Hf2GaN (R-3m)

This crystal was built from Ti2GaN (R-3m) by replacing Ti by Hf.

How was it computed?
Structure relaxed by r2SCAN in a DFT program. Relaxed separately: the hybrid HSE06.

Computing times, on virtual CPUs of a shared AMD EPYC server
Method | k-points | One run
r2SCAN | 14×14×14 | 93 s on 1 CPU
r2SCAN+D3(BJ)-ATM | 14×14×14 | 67 s on 1 CPU
HISS | 11×11×11 | 41 s on 8 CPUs
HSE06 | 11×11×11 | 41 s on 8 CPUs
One run is the wall time to compute the 4-atom cell from scratch, at fixed geometry with those k-points, plus any analysis of its bands, orbitals and charges, which differs between methods.

The plasma energy is the unscreened one, from the bands' slopes on the Fermi surface, which was sampled on a fine grid of its own, and not on the k-mesh. It is not the plasmon's energy, which is shifted by transitions between bands. Among metals that have been measured, Drude fits to optical data mostly come within 10% of such values for simple and noble metals. They are up to about 40% lower for transition metals and their compounds, and lower still for strongly correlated ones. The mean over directions is a root mean square. Spin-orbit coupling can matter with Hf: in tests on metals with 5d elements, it lowered the plasma energy by 5% typically and 17% at most. The resistivity is only the part that phonons cause in a perfect, ordered crystal, by the Boltzmann equation with harmonic phonons and no thermal expansion. In tests, half of 74 compounds measured 1.1 to 2 times r2SCAN's value, or 1.2 to 2.1 times PBEsol's, in part from their defects. A quarter measured more, carbides often several times as much, and a few about a third less than was computed. Spin-orbit coupling is left out, and can matter with Hf: in tests with Ta, W, Re, Ir and Pt, leaving it out put the resistivity 4 to 36% low. The mean over directions is the inverse of the mean conductivity, and is near a polycrystal's value. HSE06 tends to make a metal's bands too wide and its moments too large, so a GGA is often nearer to measurement.

Where are the atoms?
data_Hf2GaN
_symmetry_space_group_name_H-M 'R-3m'
_symmetry_Int_Tables_number 166
_cell_length_a 3.203
_cell_length_b 3.203
_cell_length_c 20.749
_cell_angle_alpha 90
_cell_angle_beta 90
_cell_angle_gamma 120
loop_
_atom_site_label
_atom_site_fract_x
_atom_site_fract_y
_atom_site_fract_z
N1 0 0 0.5
Hf1 0 0 0.2277
Ga1 0 0 0

What does the calculation predict?
Property | Method and value
Formation energy (eV/atom) | r2SCAN gives −1.164, HSE06 gives −1.119
Volume per atom (Å³) | r2SCAN gives 15.37, HSE06 gives 15.45
Resistivity from phonons at 300 K (mean over directions), in μΩ cm | r2SCAN gives 31.7
Drude plasma energy (mean over directions), in eV | r2SCAN gives 4.69

It has no band gap in r2SCAN, and the states at the Fermi level are mainly Hf d. It has none in HISS or HSE06 either. PBEsol in a DFT program disagrees on the resistivity from phonons at 300 K (mean over directions), giving 23.2 μΩ cm.

What is known of its stability?
At 0 K, r2SCAN finds no imaginary vibration in a supercell of 500 atoms.